Relaxed structures: TiSi2

Shear strain was applied to TiSi2 between [100] and [001]. The strain is the decrease of the right angle between them, in hundredths of a radian. Only the atoms relaxed in the strained cells.

TiSi2 (Fddd), relaxed in MS-B86bl (VASP):
{"group": "Fddd", "origin": 2, "cell": {"a": 4.798, "b": 8.258, "c": 8.533}, "sites": [["Si", "16f", 0.125, 0.2884, 0.125], ["Ti", "8b", 0.125, 0.125, 0.625]]}

TiSi2 (Fddd), relaxed in BLYP (SIESTA):
{"group": "Fddd", "origin": 2, "cell": {"a": 4.924, "b": 8.501, "c": 8.679}, "sites": [["Si", "16f", 0.125, 0.289, 0.125], ["Ti", "8b", 0.125, 0.125, 0.625]]}

TiSi2 (Fddd), +0.75% shear strain between [100] and [001], relaxed in r2SCAN (VASP):
{"group": "C2/c", "cell": {"a": 4.783, "b": 8.239, "c": 4.869, "beta": 118.99}, "sites": [["Si", "4e", 0, 0.0383, 0.25], ["Si", "4e", 0, 0.2867, 0.75], ["Ti", "4e", 0, 0.3758, 0.25]]}

TiSi2 (Fddd), +0.75% shear strain between [100] and [001], relaxed in PBEsol (Quantum ESPRESSO):
{"group": "C2/c", "cell": {"a": 4.761, "b": 8.181, "c": 4.854, "beta": 118.94}, "sites": [["Si", "4e", 0, 0.0396, 0.25], ["Si", "4e", 0, 0.288, 0.75], ["Ti", "4e", 0, 0.3758, 0.25]]}

TiSi2 (Fddd), +0.75% shear strain between [100] and [001], relaxed in MS-B86bl (VASP):
{"group": "C2/c", "cell": {"a": 4.798, "b": 8.258, "c": 4.879, "beta": 119.02}, "sites": [["Si", "4e", 0, 0.0392, 0.25], ["Si", "4e", 0, 0.2876, 0.75], ["Ti", "4e", 0, 0.3759, 0.25]]}

TiSi2 (Fddd), +0.75% shear strain between [100] and [001], relaxed in BLYP (SIESTA):
{"group": "C2/c", "cell": {"a": 4.925, "b": 8.5, "c": 4.973, "beta": 119.25}, "sites": [["Si", "4e", 0, 0.0396, 0.25], ["Si", "4e", 0, 0.2884, 0.75], ["Ti", "4e", 0, 0.3758, 0.25]]}

TiSi2 (Fddd), +1.5% shear strain between [100] and [001], relaxed in r2SCAN (VASP):
{"group": "C2/c", "cell": {"a": 4.783, "b": 8.239, "c": 4.853, "beta": 118.66}, "sites": [["Si", "4e", 0, 0.039, 0.25], ["Si", "4e", 0, 0.286, 0.75], ["Ti", "4e", 0, 0.3766, 0.25]]}

TiSi2 (Fddd), +1.5% shear strain between [100] and [001], relaxed in PBEsol (Quantum ESPRESSO):
{"group": "C2/c", "cell": {"a": 4.762, "b": 8.181, "c": 4.838, "beta": 118.61}, "sites": [["Si", "4e", 0, 0.0404, 0.25], ["Si", "4e", 0, 0.2872, 0.75], ["Ti", "4e", 0, 0.3767, 0.25]]}

TiSi2 (Fddd), +1.5% shear strain between [100] and [001], relaxed in MS-B86bl (VASP):
{"group": "C2/c", "cell": {"a": 4.798, "b": 8.258, "c": 4.863, "beta": 118.7}, "sites": [["Si", "4e", 0, 0.04, 0.25], ["Si", "4e", 0, 0.2868, 0.75], ["Ti", "4e", 0, 0.3768, 0.25]]}

TiSi2 (Fddd), +1.5% shear strain between [100] and [001], relaxed in BLYP (SIESTA):
{"group": "C2/c", "cell": {"a": 4.925, "b": 8.5, "c": 4.957, "beta": 118.92}, "sites": [["Si", "4e", 0, 0.0402, 0.25], ["Si", "4e", 0, 0.2879, 0.75], ["Ti", "4e", 0, 0.3766, 0.25]]}

TiSi2 (Fddd), +2.25% shear strain between [100] and [001], relaxed in r2SCAN (VASP):
{"group": "C2/c", "cell": {"a": 4.784, "b": 8.239, "c": 4.838, "beta": 118.33}, "sites": [["Si", "4e", 0, 0.0398, 0.25], ["Si", "4e", 0, 0.2852, 0.75], ["Ti", "4e", 0, 0.3775, 0.25]]}

TiSi2 (Fddd), +2.25% shear strain between [100] and [001], relaxed in PBEsol (Quantum ESPRESSO):
{"group": "C2/c", "cell": {"a": 4.762, "b": 8.181, "c": 4.823, "beta": 118.29}, "sites": [["Si", "4e", 0, 0.0413, 0.25], ["Si", "4e", 0, 0.2863, 0.75], ["Ti", "4e", 0, 0.3775, 0.25]]}

TiSi2 (Fddd), +2.25% shear strain between [100] and [001], relaxed in MS-B86bl (VASP):
{"group": "C2/c", "cell": {"a": 4.799, "b": 8.258, "c": 4.848, "beta": 118.37}, "sites": [["Si", "4e", 0, 0.0408, 0.25], ["Si", "4e", 0, 0.286, 0.75], ["Ti", "4e", 0, 0.3777, 0.25]]}

TiSi2 (Fddd), +2.25% shear strain between [100] and [001], relaxed in BLYP (SIESTA):
{"group": "C2/c", "cell": {"a": 4.925, "b": 8.5, "c": 4.941, "beta": 118.59}, "sites": [["Si", "4e", 0, 0.0406, 0.25], ["Si", "4e", 0, 0.2873, 0.75], ["Ti", "4e", 0, 0.3775, 0.25]]}
